Relaxed structures: Co2Pt3Ni

One point defect at a time was put into Co2Pt3Ni: Ni vacancy; Co-on-Ni antisite; Pt vacancy. The perfect cell has 36 atoms. Its lattice was held, and the atoms relaxed.

Co2Pt3Ni (P-3), spin-polarized, relaxed in PBEsol:
{"group": "P-3", "cell": {"a": 5.292, "c": 6.445}, "sites": [["Co", "1a", 0, 0, 0], ["Co", "3e", 0, 0.5, 0], ["Ni", "2d", "1/3", "2/3", 0.3186], ["Pt", "6g", 0.1673, 0.8325, 0.68]]}

A neutral Ni vacancy in Co2Pt3Ni (P-3), 36-atom cell, spin-polarized, relaxed in PBEsol:
{"group": "R3", "cell": {"a": 9.165, "c": 19.334}, "sites": [["Co", "9b", 0.0003, 0.1678, 0.3331], ["Co", "9b", 0.0015, 0.6671, 0.3328], ["Co", "9b", 0.1611, 0.4942, 0.3341], ["Co", "9b", 0.1651, 0.4981, 0.6666], ["Ni", "3a", 0, 0, 0.2271], ["Ni", "3a", 0, 0, 0.8939], ["Ni", "9b", 0.0009, 0.3342, 0.1069], ["Pt", "9b", 0.0001, 0.4993, 0.5599], ["Pt", "9b", 0.0002, 0.834, 0.1066], ["Pt", "9b", 0.003, 0.5008, 0.2265], ["Pt", "9b", 0.1656, 0.1655, 0.4401], ["Pt", "9b", 0.166, 0.1658, 0.7733], ["Pt", "9b", 0.1672, 0.3361, 0.2263]]}

A neutral Co-on-Ni antisite in Co2Pt3Ni (P-3), 36-atom cell, spin-polarized, relaxed in PBEsol:
{"group": "R3", "cell": {"a": 9.165, "c": 19.334}, "sites": [["Co", "3a", 0, 0, 0.5627], ["Co", "9b", 0, 0.1639, 0.6663], ["Co", "9b", 0.0002, 0.1653, 0.9997], ["Co", "9b", 0.0003, 0.6669, 0.6666], ["Co", "9b", 0.1652, 0.0002, 0.3331], ["Ni", "3a", 0, 0, 0.227], ["Ni", "3a", 0, 0, 0.8936], ["Ni", "9b", 0.0001, 0.3332, 0.1062], ["Pt", "9b", 0, 0.4991, 0.56], ["Pt", "9b", 0.0001, 0.8342, 0.4402], ["Pt", "9b", 0.0006, 0.4996, 0.2267], ["Pt", "9b", 0.166, 0.1659, 0.1067], ["Pt", "9b", 0.1661, 0.1659, 0.7735], ["Pt", "9b", 0.1662, 0.3337, 0.2267]]}

A neutral Pt vacancy in Co2Pt3Ni (P-3), 36-atom cell, spin-polarized, relaxed in PBEsol:
35
Lattice="5.2917 0 6.4446 -2.6458 4.5827 6.4446 -2.6458 -4.5827 6.4446" pbc="T T T"
Pt -1.333 -0.764 4.387
Pt 1.346 -0.739 4.387
Pt -0.078 1.615 4.384
Co -1.318 -2.316 6.434
Co 1.317 -2.288 6.445
Co 0.008 0.015 6.436
Co 2.666 -0.006 6.439
Co -1.34 2.378 6.407
Pt -1.314 -3.811 8.526
Ni -2.641 -1.528 8.506
Pt -0.004 -1.534 8.508
Ni 2.652 -1.539 8.503
Pt -1.329 0.77 8.488
Pt 1.335 0.769 8.502
Pt 3.972 0.77 8.506
Pt -2.645 3.045 8.523
Ni 0.008 3.055 8.502
Ni -0.005 -3.053 10.838
Pt 2.702 -3.117 10.831
Pt 1.306 -0.795 10.821
Pt -1.442 -0.73 10.817
Ni -2.66 1.522 10.837
Pt -0.003 1.535 10.827
Ni 2.649 1.536 10.837
Pt 1.412 3.789 10.839
Co -1.328 -2.264 12.875
Co 1.331 -2.297 12.881
Co -5.242 -0.025 12.879
Co -2.713 -0.019 12.859
Co -0.003 -0.016 12.886
Co 2.624 -0.01 12.885
Co 1.347 2.273 12.892
Pt 0.023 -1.536 14.985
Pt 1.337 0.743 14.991
Pt -1.321 0.754 14.958
